Relaxed structures: CuSiO3

In CuSiO3, one Cu atom in 6 was replaced by Cr or Au. All runs used one cell of 30 atoms, in which the atoms and the lattice relaxed.

Cr substituting for Cu in CuSiO3 (Pmma), 1 in 6, spin-polarized, not the ground state, relaxed in r2SCAN+rVV10:
{"group": "P-1", "cell": {"a": 5.294, "b": 7.244, "c": 8.959, "alpha": 85.18, "beta": 83.41, "gamma": 84.55}, "sites": [["Cr", "1a", 0, 0, 0], ["Cu", "1b", 0, 0, 0.5], ["Cu", "2i", 0.3344, 0.6641, 0.0001], ["Cu", "2i", 0.3365, 0.6625, 0.5007], ["O", "2i", 0.025, 0.7608, 0.6078], ["O", "2i", 0.0285, 0.7697, 0.9058], ["O", "2i", 0.0733, 0.5343, 0.2115], ["O", "2i", 0.247, 0.1231, 0.8072], ["O", "2i", 0.2991, 0.9044, 0.0933], ["O", "2i", 0.327, 0.9039, 0.3904], ["O", "2i", 0.3422, 0.4153, 0.606], ["O", "2i", 0.3667, 0.4324, 0.9035], ["O", "2i", 0.406, 0.2039, 0.2142], ["Si", "2i", 0.1083, 0.3034, 0.2287], ["Si", "2i", 0.2219, 0.3624, 0.775], ["Si", "2i", 0.4452, 0.9734, 0.2254]]}

Cr substituting for Cu in CuSiO3 (Pmma), 1 in 6, spin-polarized, not the ground state, relaxed in rVV10:
{"group": "P-1", "cell": {"a": 5.367, "b": 7.357, "c": 9.043, "alpha": 85.52, "beta": 83.89, "gamma": 84.66}, "sites": [["Cr", "1a", 0, 0, 0], ["Cu", "1b", 0, 0, 0.5], ["Cu", "2i", 0.3326, 0.6663, 0.9999], ["Cu", "2i", 0.3357, 0.6628, 0.5002], ["O", "2i", 0.0221, 0.7598, 0.6045], ["O", "2i", 0.0283, 0.7714, 0.9035], ["O", "2i", 0.0709, 0.5326, 0.2144], ["O", "2i", 0.2481, 0.1243, 0.8051], ["O", "2i", 0.2986, 0.9056, 0.0945], ["O", "2i", 0.3296, 0.9047, 0.3926], ["O", "2i", 0.343, 0.4154, 0.6051], ["O", "2i", 0.3663, 0.4325, 0.9046], ["O", "2i", 0.4048, 0.203, 0.2178], ["Si", "2i", 0.1082, 0.3028, 0.2316], ["Si", "2i", 0.2229, 0.3634, 0.7738], ["Si", "2i", 0.4454, 0.9734, 0.2276]]}

Au substituting for Cu in CuSiO3 (Pmma), 1 in 6, spin-polarized, not the ground state, relaxed in r2SCAN+rVV10:
{"group": "P-1", "cell": {"a": 5.434, "b": 7.367, "c": 8.752, "alpha": 88.59, "beta": 88.09, "gamma": 82.95}, "sites": [["Au", "1a", 0, 0, 0], ["Cu", "1b", 0, 0, 0.5], ["Cu", "2i", 0.3327, 0.6668, 0.5001], ["Cu", "2i", 0.3403, 0.6561, 0.998], ["O", "2i", 0.0277, 0.7369, 0.0959], ["O", "2i", 0.0321, 0.7662, 0.4028], ["O", "2i", 0.066, 0.5348, 0.7297], ["O", "2i", 0.2658, 0.1358, 0.2734], ["O", "2i", 0.3049, 0.903, 0.5915], ["O", "2i", 0.3366, 0.8904, 0.8987], ["O", "2i", 0.3527, 0.4263, 0.103], ["O", "2i", 0.3607, 0.4311, 0.4094], ["O", "2i", 0.3904, 0.1946, 0.7406], ["Si", "2i", 0.1041, 0.3064, 0.7405], ["Si", "2i", 0.2259, 0.3634, 0.2629], ["Si", "2i", 0.4434, 0.9667, 0.7376]]}

Au substituting for Cu in CuSiO3 (Pmma), 1 in 6, spin-polarized, not the ground state, relaxed in rVV10:
{"group": "P-1", "cell": {"a": 5.541, "b": 7.49, "c": 8.889, "alpha": 88.94, "beta": 88.55, "gamma": 82.72}, "sites": [["Au", "1a", 0, 0, 0], ["Cu", "1b", 0, 0, 0.5], ["Cu", "2i", 0.3322, 0.6659, 0.5012], ["Cu", "2i", 0.3443, 0.6549, 0.9996], ["O", "2i", 0.0293, 0.7645, 0.4055], ["O", "2i", 0.0325, 0.7463, 0.0987], ["O", "2i", 0.0609, 0.5312, 0.7351], ["O", "2i", 0.2731, 0.1369, 0.2671], ["O", "2i", 0.3035, 0.9022, 0.5941], ["O", "2i", 0.3284, 0.8943, 0.9015], ["O", "2i", 0.3477, 0.4234, 0.0995], ["O", "2i", 0.3615, 0.4312, 0.4068], ["O", "2i", 0.3863, 0.1934, 0.7433], ["Si", "2i", 0.1017, 0.3043, 0.7406], ["Si", "2i", 0.2287, 0.3644, 0.2598], ["Si", "2i", 0.4391, 0.9666, 0.7401]]}
